Relaxed structures from a DFT study of Fe on C's site in SiC (F-43m)

They can include metastable forms and reference structures, such as a clean host or a free molecule. Learned potentials proposed many of the starting structures, and made any amorphous part.

A periodic cell (C35FeSi36, charge -2), relaxed in r2SCAN:
72
Lattice="0 -4.3567 8.7134 8.7134 0 4.3567 -4.3567 8.7134 0" pbc="T T T"
C -1.146 3.291 1.108
Si 2.182 0.012 2.173
Si 0.007 2.193 2.18
Si 2.155 4.331 2.213
Si -2.203 4.362 2.195
Si -0.003 6.503 2.197
C 1.077 -1.098 3.279
C -1.095 1.094 3.289
C 3.289 1.078 3.323
C 1.075 3.291 3.329
C -1.104 5.431 3.289
C 3.254 5.437 3.279
C 1.083 7.6 3.277
Si -0.006 -0.002 4.362
Si 4.362 -0.012 4.369
Si 2.173 2.176 4.367
Si 6.526 2.177 4.369
Si -0.016 4.356 4.394
Si 4.346 4.354 4.362
Si -2.194 6.53 4.359
Si 2.177 6.527 4.37
C 3.26 -1.102 5.414
C 3.26 7.618 5.442
C 1.09 1.08 5.458
C 5.448 1.079 5.47
C -1.104 3.252 5.457
C 3.263 3.269 5.456
C -3.283 5.432 5.464
C 5.423 5.449 5.461
C 1.081 5.458 5.466
Si 2.202 -0.014 6.545
Si 6.561 0.001 6.548
Si -0.012 2.168 6.546
Si 4.355 2.189 6.544
Si 2.166 4.352 6.548
Si 4.342 6.546 6.543
Si -0.036 -2.204 6.553
Si 4.346 -2.155 6.556
Si -2.212 4.319 6.555
C 0.997 -1.085 7.615
C 5.492 -1.099 7.627
C -1.105 1.078 7.63
C 3.262 1.123 7.627
C -3.298 3.211 7.605
C 1.078 3.253 7.634
C 5.438 3.265 7.643
C -1.081 5.351 7.606
C 3.261 5.431 7.637
Si 2.65 -1.709 8.241
Si 0.005 -4.346 8.707
Si 6.532 -2.187 8.722
Si -0.031 -0.015 8.739
Si 4.344 -0.024 8.682
Si -2.192 2.172 8.72
Si 2.168 2.173 8.719
Si 6.532 2.171 8.721
Si -0.029 4.32 8.735
Si 4.341 4.341 8.729
Fe 1.402 -2.938 9.485
C 5.418 -3.284 9.8
C 7.612 -1.099 9.808
C 1.088 1.061 9.815
C 5.429 1.073 9.792
C -1.074 3.207 9.825
C 3.247 3.252 9.814
C 3.279 -1.088 9.893
Si 4.342 -2.204 10.921
Si 6.52 -0.01 10.895
Si 4.342 2.149 10.885
Si 2.148 4.339 10.894
C 7.562 -3.282 11.961
C 5.437 -1.095 11.993

A periodic cell (C35FeSi36, charge -2, atomic moments summing to 0.7 μB), relaxed in r2SCAN:
72
Lattice="0 -4.3567 8.7134 8.7134 0 4.3567 -4.3567 8.7134 0" pbc="T T T"
C -1.144 3.295 1.105
Si 2.2 -0.013 2.2
Si -0.017 2.189 2.189
Si 2.159 4.344 2.203
Si -2.206 4.371 2.191
Si -0.002 6.498 2.193
C 1.079 -1.107 3.293
C -1.103 1.089 3.293
C 3.294 1.078 3.322
C 1.08 3.29 3.318
C -1.102 5.431 3.287
C 3.257 5.435 3.274
C 1.082 7.602 3.278
Si 4.325 8.702 4.337
Si -0.01 0.003 4.362
Si 4.368 -0.004 4.38
Si -2.178 2.171 4.371
Si 2.177 2.176 4.364
Si 6.528 2.173 4.369
Si -0.013 4.363 4.389
Si 4.347 4.359 4.367
Si -2.191 6.517 4.371
Si 2.178 6.519 4.368
C 3.262 -1.1 5.439
C 1.081 1.092 5.445
C 5.453 1.081 5.467
C -1.1 3.262 5.457
C 3.265 3.265 5.458
C -3.284 5.431 5.464
C 1.093 5.448 5.454
C 5.421 5.452 5.458
C 3.247 7.609 5.45
Si -0.034 -2.208 6.542
Si 2.185 0.022 6.515
Si 6.553 0.009 6.542
Si -0.014 2.167 6.541
Si 4.357 2.175 6.539
Si -2.209 4.334 6.546
Si 2.174 4.358 6.544
Si 0.012 6.533 6.526
Si 4.341 6.539 6.541
C 1.021 -1.068 7.599
C 5.462 -1.095 7.628
C -1.101 1.081 7.633
C 3.261 1.1 7.629
C -3.288 3.216 7.602
C 1.081 3.256 7.631
C 5.436 3.264 7.642
C -1.073 5.378 7.597
C 3.259 5.437 7.635
Si 2.58 -1.777 8.319
Si 6.527 -2.195 8.725
Si -0.028 -0.005 8.742
Si 4.376 0.021 8.706
Si -2.192 2.169 8.723
Si 2.166 2.164 8.723
Si -0.021 4.333 8.737
Si 4.34 4.352 8.727
Fe 1.355 -3.007 9.525
C 5.418 -3.281 9.799
C 7.61 -1.097 9.807
C 1.09 1.06 9.814
C 5.445 1.088 9.804
C -1.068 3.209 9.817
C 3.25 3.252 9.809
C 3.304 -1.06 9.866
Si 4.348 -2.206 10.913
Si 6.527 -0.001 10.898
Si 4.342 2.148 10.885
Si 2.147 4.345 10.885
C 7.56 -3.281 11.953
C 5.437 -1.093 11.991

A periodic cell (C35FeSi36), relaxed in r2SCAN:
72
Lattice="0 -4.3567 8.7134 8.7134 0 4.3567 -4.3567 8.7134 0" pbc="T T T"
Si 0.069 0.07 0.073
C -1.164 3.291 1.075
Fe 1.784 1.769 1.782
Si 2.228 -0.186 2.225
Si -0.173 2.225 2.224
Si -2.219 4.367 2.176
Si 0.019 6.489 2.175
C 1.072 -1.17 3.294
C -1.169 1.078 3.289
C 3.271 1.074 3.262
C 1.092 3.27 3.26
C -1.094 5.423 3.264
C 3.267 5.447 3.266
C 1.092 7.61 3.262
Si -0.013 -0.007 4.325
Si 4.346 -0.013 4.337
Si 6.507 2.178 4.348
Si 0.002 4.337 4.341
Si 4.343 4.343 4.342
Si 2.158 2.157 4.359
Si -2.183 6.491 4.371
Si 2.198 6.542 4.351
C 3.264 -1.103 5.425
C 1.068 1.081 5.416
C 5.428 1.077 5.432
C -1.098 3.247 5.432
C 3.258 3.253 5.43
C -3.28 5.416 5.448
C 1.11 5.443 5.419
C 5.417 5.44 5.435
C 3.287 7.65 5.465
Si -0.013 -2.18 6.506
Si 2.173 0.007 6.491
Si 6.505 -0.006 6.536
Si -0.015 2.158 6.524
Si 4.344 2.169 6.521
Si -2.175 4.336 6.52
Si 2.169 4.341 6.521
Si 0.016 6.525 6.495
Si 4.339 6.512 6.538
C 1.077 -1.073 7.545
C 5.426 -1.106 7.612
C -1.099 1.059 7.608
C 3.256 1.079 7.606
C 1.076 3.251 7.609
C 5.422 3.262 7.619
C -1.058 5.423 7.551
C 3.245 5.426 7.615
C -3.25 3.284 7.656
Si 2.231 -2.138 8.536
Si 6.519 -2.192 8.697
Si -0.003 -0.034 8.702
Si 4.336 -0.01 8.705
Si -2.177 2.142 8.706
Si 2.169 2.167 8.7
Si 6.491 2.174 8.728
Si -0.018 4.339 8.709
Si 4.338 4.344 8.71
C 5.446 -3.294 9.794
C 3.271 -1.094 9.794
C 7.603 -1.102 9.777
C 1.089 1.061 9.78
C 5.416 1.09 9.819
C -1.061 3.182 9.789
C 3.259 3.255 9.805
Si 4.369 -2.207 10.863
Si 2.171 0.014 10.869
Si 6.519 -0.015 10.878
Si 4.349 2.185 10.91
Si 2.189 4.343 10.901
C 7.644 -3.254 12.002
C 5.425 -1.105 11.963

A periodic cell (C35FeSi36, charge +2), relaxed in r2SCAN:
72
Lattice="0 -4.3567 8.7134 8.7134 0 4.3567 -4.3567 8.7134 0" pbc="T T T"
C -1.128 3.268 1.064
Fe 2.063 1.981 2.068
Si 2.217 -0.212 2.221
Si -0.123 2.225 2.202
Si -2.21 4.351 2.171
Si -0.005 6.502 2.164
C -1.111 5.435 3.25
C 1.08 7.605 3.248
C 1.045 -1.154 3.275
C 3.265 1.028 3.258
C -1.114 1.074 3.266
C 1.091 3.3 3.268
C 3.272 5.455 3.269
Si -0.015 -0.016 4.345
Si 4.348 4.347 4.346
Si -0.037 4.361 4.338
Si 2.159 6.517 4.343
Si 4.36 -0.042 4.36
Si 2.153 2.205 4.434
Si 6.513 2.163 4.354
Si -2.195 6.499 4.359
C 3.249 -1.109 5.432
C 1.072 1.075 5.432
C 5.432 1.069 5.435
C -1.096 3.253 5.432
C 3.275 3.266 5.446
C -3.283 5.42 5.441
C 1.087 5.428 5.423
C 5.425 5.431 5.43
C 3.257 7.617 5.453
Si -0.015 -2.19 6.504
Si 2.17 -0.007 6.513
Si 6.512 -0.007 6.532
Si -0.016 2.165 6.529
Si 4.354 2.166 6.527
Si -2.184 4.345 6.515
Si 2.163 4.345 6.528
Si -0.004 6.524 6.514
Si 4.334 6.495 6.527
C 1.061 -1.095 7.581
C 5.431 -1.104 7.617
C -1.098 1.066 7.604
C 3.25 1.084 7.6
C -3.26 3.254 7.616
C 1.074 3.254 7.607
C 5.433 3.254 7.616
C -1.089 5.427 7.599
C 3.247 5.425 7.613
Si 2.2 -2.136 8.593
Si 6.53 -2.191 8.693
Si -0.01 -0.018 8.697
Si 4.339 0.008 8.674
Si -2.187 2.133 8.693
Si 2.165 2.172 8.69
Si 6.511 2.171 8.708
Si -0.011 4.335 8.698
Si 4.342 4.34 8.7
C 5.441 -3.287 9.788
C 3.277 -1.063 9.801
C 7.607 -1.107 9.784
C 1.081 1.073 9.78
C 5.426 1.071 9.799
C -1.084 3.203 9.761
C 3.256 3.25 9.788
Si 4.436 -2.155 10.862
Si 6.532 -0.013 10.874
Si 2.183 0.074 10.885
Si 4.342 2.162 10.865
Si 2.165 4.326 10.868
C 7.613 -3.271 11.972
C 5.447 -1.095 11.983
Si 4.249 4.242 12.959

A periodic cell (C35FeSi36, charge +2, atomic moments summing to 2 μB), relaxed in r2SCAN:
72
Lattice="0 -4.3567 8.7134 8.7134 0 4.3567 -4.3567 8.7134 0" pbc="T T T"
Fe 1.131 1.067 1.102
C -1.125 3.307 1.078
Si -2.214 4.39 2.189
Si 0.029 6.495 2.184
Si -0.177 2.358 2.344
Si 2.385 -0.206 2.389
C 1.075 -1.121 3.308
C -1.118 1.089 3.301
C 3.306 1.103 3.299
C 1.102 3.3 3.295
C -1.093 5.446 3.278
C 3.264 5.441 3.263
C 1.09 7.614 3.264
Si 2.158 6.502 4.348
Si -0.003 0.01 4.378
Si 4.399 -0.004 4.385
Si 2.184 2.191 4.37
Si 6.518 2.187 4.356
Si -0.01 4.375 4.386
Si 4.352 4.356 4.352
Si -2.173 6.507 4.399
C 3.278 -1.085 5.446
C 1.086 1.11 5.434
C 3.272 3.272 5.446
C 1.101 5.442 5.446
C 5.427 5.458 5.444
C 5.459 1.098 5.459
C -1.094 3.272 5.452
C -3.276 5.434 5.461
C 3.232 7.598 5.458
Si -0.008 -2.175 6.519
Si 2.189 0.04 6.501
Si 6.529 0.01 6.541
Si -0.006 2.185 6.539
Si 4.361 2.192 6.537
Si -2.187 4.351 6.531
Si 2.185 4.354 6.539
Si 0.036 6.547 6.514
Si 4.347 6.524 6.54
C 1.076 -1.05 7.583
C 5.451 -1.085 7.62
C -1.093 1.092 7.623
C 3.274 1.094 7.615
C -3.267 3.235 7.599
C 1.089 3.266 7.619
C 5.441 3.278 7.632
C -1.062 5.436 7.59
C 3.264 5.447 7.628
Si 2.357 -1.986 8.518
Si 6.538 -2.171 8.71
Si -0.003 0.019 8.709
Si 4.385 0.029 8.697
Si -2.187 2.16 8.713
Si 2.179 2.176 8.701
Si 6.506 2.198 8.745
Si 0.014 4.354 8.705
Si 4.344 4.358 8.718
C 5.436 -3.265 9.784
C 3.303 -1.062 9.807
C 7.62 -1.085 9.802
C 1.101 1.075 9.795
C 5.444 1.09 9.813
C -1.059 3.231 9.79
C 3.257 3.261 9.799
Si 4.379 -2.176 10.885
Si 2.184 0.005 10.885
Si 6.536 0 10.896
Si 4.34 2.149 10.863
Si 2.147 4.348 10.856
C 7.583 -3.254 11.946
C 5.444 -1.086 11.98
Si 4.168 4.185 12.891

A periodic cell (C35FeSi36, charge +2, atomic moments summing to 3.1 μB), relaxed in r2SCAN:
72
Lattice="0 -4.3567 8.7134 8.7134 0 4.3567 -4.3567 8.7134 0" pbc="T T T"
C -1.122 3.262 1.061
Fe 2.025 2.02 2.024
Si 2.23 -0.155 2.231
Si -0.151 2.199 2.202
Si -2.208 4.352 2.171
Si -0.012 6.513 2.17
C 1.072 7.608 3.248
C 1.06 -1.127 3.266
C -1.124 1.06 3.265
C 3.293 1.093 3.293
C 1.096 3.285 3.279
C -1.103 5.427 3.252
C 3.272 5.46 3.272
Si -0.013 -0.013 4.345
Si 6.519 2.158 4.34
Si 2.153 6.52 4.349
Si 4.368 -0.034 4.365
Si -0.038 4.357 4.363
Si 4.352 4.355 4.352
Si -2.192 6.503 4.357
Si 2.181 2.183 4.472
C 3.252 -1.104 5.429
C 1.068 1.076 5.445
C 5.436 1.077 5.436
C -1.103 3.249 5.433
C -3.287 5.425 5.432
C 1.074 5.426 5.429
C 5.431 5.438 5.434
C 3.233 7.594 5.44
C 3.274 3.278 5.461
Si -0.03 -2.199 6.502
Si 2.171 -0.012 6.516
Si 6.513 -0.024 6.519
Si -0.02 2.173 6.535
Si 4.357 2.168 6.535
Si -2.204 4.334 6.511
Si 2.163 4.358 6.537
Si -0.005 6.524 6.508
Si 4.331 6.513 6.516
C 1.054 -1.099 7.587
C 5.428 -1.107 7.61
C -1.1 1.079 7.612
C 3.251 1.075 7.608
C -3.277 3.246 7.602
C 1.073 3.26 7.61
C 5.435 3.256 7.615
C -1.097 5.415 7.582
C 3.255 5.437 7.612
Si 2.212 -2.147 8.559
Si 6.532 -2.186 8.69
Si -0.017 -0.011 8.695
Si 4.364 0.007 8.677
Si -2.201 2.155 8.691
Si 2.167 2.177 8.688
Si 6.509 2.173 8.709
Si -0.016 4.344 8.695
Si 4.339 4.343 8.698
C 5.437 -3.286 9.77
C 3.284 -1.069 9.805
C 7.609 -1.097 9.782
C 1.072 1.086 9.777
C 5.433 1.073 9.791
C -1.095 3.231 9.771
C 3.253 3.25 9.783
Si 4.472 -2.178 10.886
Si 6.536 -0.001 10.874
Si 2.18 0.114 10.888
Si 4.347 2.17 10.865
Si 2.159 4.329 10.86
C 7.577 -3.276 11.934
C 5.455 -1.079 11.982
Si 4.257 4.293 12.987

A periodic cell (C35FeSi36, charge +4), relaxed in r2SCAN:
72
Lattice="0 -4.3567 8.7134 8.7134 0 4.3567 -4.3567 8.7134 0" pbc="T T T"
C -1.097 3.275 1.089
Si -2.22 4.379 2.215
Si 2.158 4.403 2.195
Si -0.011 6.523 2.232
Si 2.207 -0.045 2.307
Si -0.196 2.374 2.373
C 1.067 -1.084 3.288
C -1.095 1.089 3.276
C 3.249 1.111 3.28
C 1.089 3.282 3.27
C -1.113 5.456 3.29
C 3.245 5.46 3.292
C 1.063 7.643 3.278
Si 4.23 8.67 4.334
Si -0.004 0.009 4.392
Si 4.347 0.014 4.382
Si 2.166 2.189 4.384
Si 6.498 2.184 4.373
Si -0.022 4.391 4.389
Si 4.334 4.351 4.365
Si -2.189 6.548 4.383
Si 2.148 6.545 4.365
C -1.086 3.264 5.443
C 3.251 3.277 5.449
C -3.293 5.467 5.446
C 3.244 -1.071 5.463
C 1.077 1.106 5.451
C 5.426 1.104 5.46
C 5.425 5.441 5.459
C 1.073 5.459 5.463
C 3.24 7.632 5.469
Si -2.236 4.326 6.416
Si -0.011 -2.161 6.545
Si 4.366 -2.119 6.53
Si 2.175 0.048 6.536
Si 6.502 0.019 6.537
Si -0.004 2.176 6.547
Si 4.336 2.196 6.544
Si 2.183 4.37 6.537
Si 4.343 6.538 6.546
C 1.071 -1.043 7.625
C -1.084 1.064 7.618
C 3.257 1.11 7.638
C -3.223 3.232 7.631
C 1.099 3.269 7.616
C 5.427 3.276 7.638
C -1.097 5.46 7.636
C 3.254 5.458 7.628
C 5.436 -1.065 7.654
Si 6.54 -2.163 8.72
Si 2.217 -1.96 8.681
Si -0.004 0.028 8.73
Si 4.356 0.046 8.72
Si -2.18 2.052 8.712
Si 2.18 2.189 8.728
Si 6.494 2.198 8.736
Si 4.33 4.369 8.712
Si 0.13 4.323 8.765
Fe -2.262 4.551 8.798
C 5.45 -3.239 9.824
C 7.617 -1.083 9.809
C 3.263 -1.028 9.834
C 1.065 1.121 9.812
C 5.445 1.112 9.83
C -1.094 3.234 9.762
C 3.259 3.285 9.824
Si 4.347 -2.16 10.906
Si 6.526 -0.012 10.896
Si 4.303 2.161 10.896
Si 2.165 4.362 10.908
C 7.613 -3.247 12.002
C 5.433 -1.083 11.99

A periodic cell (C35FeSi36, charge +4, atomic moments summing to 2 μB), relaxed in r2SCAN:
72
Lattice="0 -4.3567 8.7134 8.7134 0 4.3567 -4.3567 8.7134 0" pbc="T T T"
C -1.093 3.275 1.084
Si -2.202 4.367 2.209
Si 2.17 4.389 2.195
Si 0.003 6.529 2.217
Si -0.125 2.307 2.307
Si 2.239 -0.049 2.382
C 1.06 -1.092 3.313
C -1.092 1.086 3.273
C 3.28 1.124 3.317
C 1.102 3.277 3.27
C -1.102 5.458 3.282
C 3.251 5.465 3.284
C 1.072 7.642 3.279
Si 4.153 8.659 4.296
Si -0.012 0.01 4.393
Si 4.365 0.01 4.393
Si 2.177 2.195 4.393
Si 6.497 2.194 4.367
Si -0.01 4.374 4.369
Si 4.335 4.357 4.367
Si -2.183 6.537 4.385
Si 2.148 6.529 4.365
C -1.086 3.267 5.437
C -3.293 5.463 5.45
C 3.256 -1.075 5.464
C 1.079 1.112 5.454
C 5.438 1.11 5.468
C 3.258 3.288 5.46
C 5.428 5.446 5.463
C 1.077 5.455 5.461
C 3.222 7.619 5.475
Si -2.194 4.351 6.425
Si -0.021 -2.162 6.541
Si 4.364 -2.146 6.532
Si 2.176 0.034 6.531
Si 6.504 0.012 6.547
Si -0.005 2.181 6.541
Si 4.344 2.192 6.548
Si 2.183 4.368 6.542
Si 4.343 6.542 6.553
C 5.432 -1.072 7.646
C 1.062 -1.041 7.614
C -1.09 1.089 7.621
C 3.259 1.108 7.635
C -3.268 3.271 7.63
C 1.096 3.269 7.62
C 5.434 3.282 7.64
C -1.099 5.454 7.63
C 3.253 5.466 7.634
Si 6.533 -2.16 8.721
Si 2.234 -1.973 8.658
Si -0.006 0.023 8.722
Si 4.357 0.028 8.717
Si -2.189 2.069 8.715
Si 2.177 2.178 8.725
Si 6.508 2.187 8.724
Si 0.109 4.355 8.72
Si 4.331 4.364 8.714
Fe -2.361 4.548 8.893
C 5.44 -3.238 9.814
C 7.61 -1.071 9.815
C 3.272 -1.036 9.835
C 1.071 1.113 9.813
C 5.438 1.113 9.823
C -1.096 3.277 9.805
C 3.252 3.285 9.813
Si 4.35 -2.161 10.91
Si 6.517 -0.003 10.897
Si 4.316 2.172 10.885
Si 2.152 4.36 10.893
C 7.574 -3.232 11.973
C 5.429 -1.068 11.992

A periodic cell (C35FeSi36, charge -4), relaxed in r2SCAN:
72
Lattice="0 -4.3567 8.7134 8.7134 0 4.3567 -4.3567 8.7134 0" pbc="T T T"
C -1.152 3.29 1.11
Si 2.184 0.017 2.173
Si 0.013 2.177 2.159
Si 2.158 4.337 2.212
Si -2.206 4.37 2.193
Si -0.005 6.492 2.196
C 1.073 -1.098 3.282
C -1.087 1.093 3.284
C 3.288 1.073 3.325
C 1.075 3.288 3.329
C -1.105 5.427 3.286
C 3.255 5.436 3.276
C 1.083 7.598 3.277
Si -0.01 0.01 4.368
Si 4.36 -0.004 4.379
Si 2.177 2.166 4.374
Si 6.526 2.164 4.374
Si -0.018 4.37 4.398
Si 4.342 4.362 4.368
Si -2.192 6.518 4.363
Si 2.18 6.519 4.377
C 3.258 -1.102 5.415
C 3.259 7.62 5.442
C 1.089 1.079 5.461
C 5.447 1.078 5.468
C -1.102 3.258 5.456
C 3.263 3.267 5.459
C -3.285 5.432 5.464
C 5.42 5.448 5.458
C 1.084 5.459 5.468
Si -0.044 -2.215 6.549
Si 2.209 -0.001 6.543
Si 6.564 0.016 6.541
Si -0.015 2.158 6.542
Si 4.352 2.172 6.543
Si -2.208 4.331 6.549
Si 2.17 4.367 6.544
Si 4.334 6.534 6.538
Si 4.339 -2.167 6.553
C 0.99 -1.09 7.619
C 5.492 -1.097 7.627
C -1.104 1.08 7.634
C 3.261 1.123 7.634
C -3.295 3.211 7.598
C 1.079 3.255 7.633
C 5.439 3.263 7.645
C -1.093 5.354 7.615
C 3.26 5.432 7.636
Si 2.654 -1.696 8.246
Si -0.004 -4.334 8.706
Si 6.531 -2.202 8.726
Si -0.037 -0.011 8.747
Si 4.353 0 8.686
Si -2.193 2.166 8.723
Si 2.169 2.164 8.725
Si 6.542 2.157 8.724
Si -0.032 4.33 8.74
Si 4.34 4.355 8.729
Fe 1.415 -2.949 9.465
C 5.413 -3.285 9.801
C 7.609 -1.101 9.809
C 1.088 1.055 9.816
C 5.438 1.077 9.795
C -1.072 3.204 9.825
C 3.248 3.253 9.811
C 3.291 -1.075 9.892
Si 4.34 -2.21 10.92
Si 6.525 0.003 10.893
Si 4.339 2.141 10.88
Si 2.146 4.346 10.887
C 7.552 -3.289 11.956
C 5.439 -1.094 11.994

A periodic cell (C35FeSi36, charge -4, atomic moments summing to 0.6 μB), relaxed in r2SCAN:
72
Lattice="0 -4.3567 8.7134 8.7134 0 4.3567 -4.3567 8.7134 0" pbc="T T T"
C -1.147 3.292 1.11
Si 2.179 0.015 2.17
Si 0.014 2.186 2.17
Si 2.15 4.336 2.213
Si -2.212 4.365 2.193
Si 0 6.5 2.197
C 1.074 -1.098 3.279
C -1.091 1.094 3.286
C 3.286 1.075 3.326
C 1.072 3.291 3.328
C -1.105 5.428 3.289
C 3.251 5.435 3.279
C 1.083 7.602 3.277
Si -0.003 0.003 4.366
Si 4.365 -0.009 4.378
Si 2.167 2.173 4.373
Si 6.523 2.173 4.372
Si -0.01 4.364 4.399
Si 4.347 4.355 4.369
Si -2.199 6.526 4.362
Si 2.172 6.526 4.377
C 3.256 -1.101 5.416
C 3.262 7.618 5.445
C 1.086 1.079 5.459
C 5.449 1.08 5.466
C -1.103 3.253 5.454
C 3.259 3.266 5.459
C -3.282 5.432 5.465
C 5.42 5.445 5.457
C 1.083 5.458 5.467
Si -0.034 -2.208 6.549
Si 2.198 -0.006 6.544
Si 6.555 0.007 6.544
Si -0.008 2.166 6.543
Si 4.361 2.184 6.541
Si -2.213 4.322 6.548
Si 2.158 4.358 6.546
Si 4.344 6.54 6.539
Si 4.354 -2.157 6.551
C 0.995 -1.09 7.623
C 5.493 -1.098 7.629
C -1.105 1.079 7.633
C 3.259 1.126 7.63
C -3.295 3.208 7.601
C 1.078 3.253 7.636
C 5.44 3.262 7.643
C -1.085 5.351 7.609
C 3.262 5.43 7.636
Si 2.658 -1.701 8.239
Si 0.006 -4.344 8.709
Si 6.527 -2.194 8.724
Si -0.03 -0.01 8.745
Si 4.356 -0.009 8.683
Si -2.198 2.169 8.723
Si 2.161 2.172 8.724
Si 6.527 2.164 8.724
Si -0.024 4.322 8.74
Si 4.351 4.346 8.731
Fe 1.413 -2.941 9.469
C 5.415 -3.284 9.803
C 7.614 -1.101 9.808
C 1.088 1.059 9.817
C 5.432 1.072 9.796
C -1.074 3.203 9.825
C 3.251 3.251 9.812
C 3.279 -1.081 9.892
Si 4.342 -2.205 10.92
Si 6.518 -0.005 10.889
Si 4.345 2.145 10.883
Si 2.144 4.34 10.886
C 7.559 -3.288 11.957
C 5.438 -1.095 11.991

A periodic cell (C35FeSi36, charge -3, atomic moments summing to 0.3 μB), relaxed in r2SCAN:
72
Lattice="0 -4.3567 8.7134 8.7134 0 4.3567 -4.3567 8.7134 0" pbc="T T T"
C -1.147 3.294 1.106
Si 2.187 0.019 2.169
Si 0.012 2.188 2.166
Si 2.159 4.337 2.209
Si -2.201 4.37 2.191
Si -0.002 6.501 2.194
C 1.079 -1.094 3.277
C -1.086 1.096 3.283
C 3.292 1.078 3.32
C 1.077 3.292 3.326
C -1.101 5.433 3.285
C 3.257 5.439 3.275
C 1.087 7.603 3.274
Si -0.005 0.005 4.363
Si 4.365 -0.005 4.371
Si -2.172 2.166 4.363
Si 2.179 2.174 4.368
Si 6.53 2.173 4.368
Si -0.014 4.366 4.393
Si 4.347 4.362 4.363
Si -2.19 6.528 4.359
Si 2.182 6.527 4.371
C 3.262 -1.098 5.411
C 3.264 7.622 5.44
C 1.092 1.082 5.455
C 5.451 1.081 5.466
C -1.099 3.257 5.453
C 3.266 3.271 5.454
C -3.279 5.434 5.46
C 1.087 5.461 5.463
C 5.425 5.452 5.457
Si -0.035 -2.208 6.547
Si 4.346 -2.157 6.55
Si 2.208 -0.005 6.54
Si 6.566 0.011 6.541
Si -0.011 2.165 6.54
Si 4.357 2.184 6.54
Si -2.205 4.328 6.549
Si 2.171 4.362 6.543
Si 4.341 6.543 6.537
C 0.996 -1.086 7.616
C 5.495 -1.094 7.625
C -1.101 1.081 7.63
C 3.265 1.126 7.627
C -3.292 3.214 7.598
C 1.081 3.256 7.63
C 5.443 3.266 7.641
C -1.082 5.356 7.608
C 3.264 5.434 7.633
Si 2.656 -1.7 8.239
Si 0.004 -4.337 8.703
Si 6.536 -2.191 8.721
Si -0.031 -0.01 8.741
Si 4.351 -0.009 8.681
Si -2.189 2.172 8.718
Si 2.171 2.171 8.719
Si -0.026 4.328 8.735
Si 4.344 4.35 8.726
Fe 1.415 -2.941 9.473
C 5.42 -3.281 9.798
C 7.615 -1.098 9.807
C 1.091 1.061 9.813
C 5.436 1.078 9.791
C -1.07 3.209 9.821
C 3.252 3.255 9.809
C 3.286 -1.08 9.89
Si 4.344 -2.205 10.917
Si 6.526 -0.001 10.89
Si 4.343 2.148 10.88
Si 2.151 4.345 10.886
C 7.561 -3.283 11.955
C 5.441 -1.091 11.991

A periodic cell (C35FeSi36, charge -3, atomic moments summing to 1 μB), relaxed in r2SCAN:
72
Lattice="0 -4.3567 8.7134 8.7134 0 4.3567 -4.3567 8.7134 0" pbc="T T T"
C -1.141 3.296 1.106
Si 2.195 -0.01 2.196
Si -0.012 2.19 2.19
Si 2.154 4.346 2.203
Si -2.213 4.369 2.191
Si 0.001 6.501 2.193
C 1.078 -1.107 3.289
C -1.103 1.088 3.292
C 3.292 1.078 3.325
C 1.078 3.293 3.316
C -1.102 5.431 3.288
C 3.255 5.435 3.276
C 1.081 7.603 3.278
Si -0.004 0.001 4.362
Si 4.371 -0.006 4.384
Si 2.169 2.18 4.367
Si 6.524 2.176 4.371
Si -0.007 4.362 4.392
Si 4.35 4.356 4.372
Si -2.197 6.52 4.372
Si 2.171 6.521 4.371
C 3.259 -1.1 5.441
C 1.079 1.092 5.442
C 5.452 1.083 5.463
C -1.101 3.261 5.456
C 3.262 3.264 5.461
C -3.282 5.432 5.465
C 1.093 5.446 5.453
C 5.421 5.448 5.456
C 3.25 7.608 5.452
Si -0.028 -2.206 6.541
Si 2.177 0.023 6.515
Si 6.544 0.007 6.541
Si -0.007 2.171 6.539
Si 4.364 2.178 6.538
Si -2.214 4.331 6.543
Si 2.163 4.356 6.543
Si 0.025 6.537 6.522
Si 4.346 6.537 6.541
C 1.022 -1.071 7.606
C 5.463 -1.096 7.63
C -1.099 1.08 7.631
C 3.259 1.101 7.629
C -3.287 3.212 7.603
C 1.08 3.255 7.634
C 5.436 3.264 7.642
C -1.072 5.376 7.597
C 3.259 5.435 7.636
Si 2.588 -1.774 8.314
Si 6.522 -2.194 8.725
Si -0.024 -0.003 8.745
Si 4.385 0.024 8.705
Si -2.196 2.167 8.723
Si 2.159 2.167 8.725
Si 6.526 2.172 8.728
Si -0.014 4.33 8.739
Si 4.35 4.35 8.73
Fe 1.358 -3.001 9.517
C 5.418 -3.281 9.802
C 7.614 -1.098 9.806
C 1.089 1.062 9.815
C 5.446 1.086 9.807
C -1.07 3.207 9.816
C 3.252 3.251 9.808
C 3.299 -1.059 9.866
Si 4.35 -2.203 10.913
Si 6.523 -0.003 10.894
Si 4.348 2.149 10.884
Si 2.144 4.341 10.882
C 7.56 -3.281 11.952
C 5.436 -1.093 11.99
Si 4.33 4.342 13.052
